Relaxed structures: Fe7Ni2

Films of Fe7Ni2 with (0001) faces were cut to different thicknesses. Each has the bulk's composition, and bare surfaces. Indices refer to the conventional cell of the ordered crystal (P-3m1). On the cubic axes of the simpler crystal in which Fe and Ni aren't told apart, (0001) is of the type {111}. The in-plane lattice was held at the bulk's, and all atoms relaxed.

The (0001) surface of Fe7Ni2 (P-3m1), 7.3 Å film, spin-polarized, relaxed in r2SCAN:
9
Lattice="4.0349 0 0 -2.0175 3.4943 0 0 0 19.4492" pbc="T T F"
Fe 2.017 1.165 6.55
Fe 0 0 7.336
Ni 0 2.33 8.038
Fe 2.017 1.165 8.905
Fe 0 0 9.725
Fe 0 2.33 10.545
Ni 2.017 1.165 11.411
Fe 0 0 12.114
Fe 0 2.33 12.9

The (0001) surface of Fe7Ni2 (P-3m1), 7.3 Å film, spin-polarized, relaxed in PBEsol:
9
Lattice="3.9823 0 0 -1.9912 3.4488 0 0 0 19.4492" pbc="T T F"
Fe 1.991 1.15 6.654
Fe 0 0 7.423
Ni 0 2.299 7.971
Fe 1.991 1.15 8.964
Fe 0 0 9.725
Fe 0 2.299 10.485
Ni 1.991 1.15 11.478
Fe 0 0 12.026
Fe 0 2.299 12.795

The (0001) surface of Fe7Ni2 (P-3m1), 14.6 Å film, spin-polarized, relaxed in r2SCAN:
18
Lattice="4.0349 0 0 -2.0175 3.4943 0 0 0 26.7352" pbc="T T F"
Fe 2.017 1.165 6.531
Fe 0 0 7.325
Ni 0 2.33 7.927
Fe 2.017 1.165 8.836
Fe 0 0 9.684
Fe 0 2.33 10.451
Ni 2.017 1.165 11.31
Fe 0 0 12.151
Fe 0 2.33 12.961
Fe 2.017 1.165 13.774
Fe 0 0 14.584
Ni 0 2.33 15.425
Fe 2.017 1.165 16.285
Fe 0 0 17.051
Fe 0 2.33 17.899
Ni 2.017 1.165 18.808
Fe 0 0 19.41
Fe 0 2.33 20.204

The (0001) surface of Fe7Ni2 (P-3m1), 14.6 Å film, spin-polarized, relaxed in PBEsol:
18
Lattice="3.9823 0 0 -1.9912 3.4488 0 0 0 26.7352" pbc="T T F"
Fe 1.991 1.15 6.649
Fe 0 0 7.447
Ni 0 2.299 7.925
Fe 1.991 1.15 8.943
Fe 0 0 9.753
Fe 0 2.299 10.463
Ni 1.991 1.15 11.371
Fe 0 0 12.172
Fe 0 2.299 12.949
Fe 1.991 1.15 13.786
Fe 0 0 14.563
Ni 0 2.299 15.364
Fe 1.991 1.15 16.273
Fe 0 0 16.983
Fe 0 2.299 17.792
Ni 1.991 1.15 18.81
Fe 0 0 19.289
Fe 0 2.299 20.086

The (0001) surface of Fe7Ni2 (P-3m1), 21.9 Å film, spin-polarized, relaxed in r2SCAN:
27
Lattice="4.0349 0 0 -2.0175 3.4943 0 0 0 34.0212" pbc="T T F"
Fe 2.017 1.165 6.456
Fe 0 0 7.252
Ni 0 2.33 7.871
Fe 2.017 1.165 8.772
Fe 0 0 9.617
Fe 0 2.33 10.392
Ni 2.017 1.165 11.245
Fe 0 0 12.088
Fe 0 2.33 12.904
Fe 2.017 1.165 13.722
Fe 0 0 14.542
Ni 0 2.33 15.377
Fe 2.017 1.165 16.191
Fe 0 0 17.011
Fe 0 2.33 17.83
Ni 2.017 1.165 18.644
Fe 0 0 19.479
Fe 0 2.33 20.3
Fe 2.017 1.165 21.117
Fe 0 0 21.934
Ni 0 2.33 22.776
Fe 2.017 1.165 23.629
Fe 0 0 24.404
Fe 0 2.33 25.249
Ni 2.017 1.165 26.15
Fe 0 0 26.769
Fe 0 2.33 27.565

The (0001) surface of Fe7Ni2 (P-3m1), 21.9 Å film, spin-polarized, relaxed in PBEsol:
27
Lattice="3.9823 0 0 -1.9912 3.4488 0 0 0 34.0212" pbc="T T F"
Fe 1.991 1.15 6.645
Fe 0 0 7.441
Ni 0 2.299 7.943
Fe 1.991 1.15 8.939
Fe 0 0 9.753
Fe 0 2.299 10.473
Ni 1.991 1.15 11.365
Fe 0 0 12.172
Fe 0 2.299 12.952
Fe 1.991 1.15 13.788
Fe 0 0 14.574
Ni 0 2.299 15.382
Fe 1.991 1.15 16.212
Fe 0 0 17.011
Fe 0 2.299 17.809
Ni 1.991 1.15 18.639
Fe 0 0 19.448
Fe 0 2.299 20.233
Fe 1.991 1.15 21.069
Fe 0 0 21.849
Ni 0 2.299 22.656
Fe 1.991 1.15 23.548
Fe 0 0 24.268
Fe 0 2.299 25.082
Ni 1.991 1.15 26.079
Fe 0 0 26.58
Fe 0 2.299 27.376
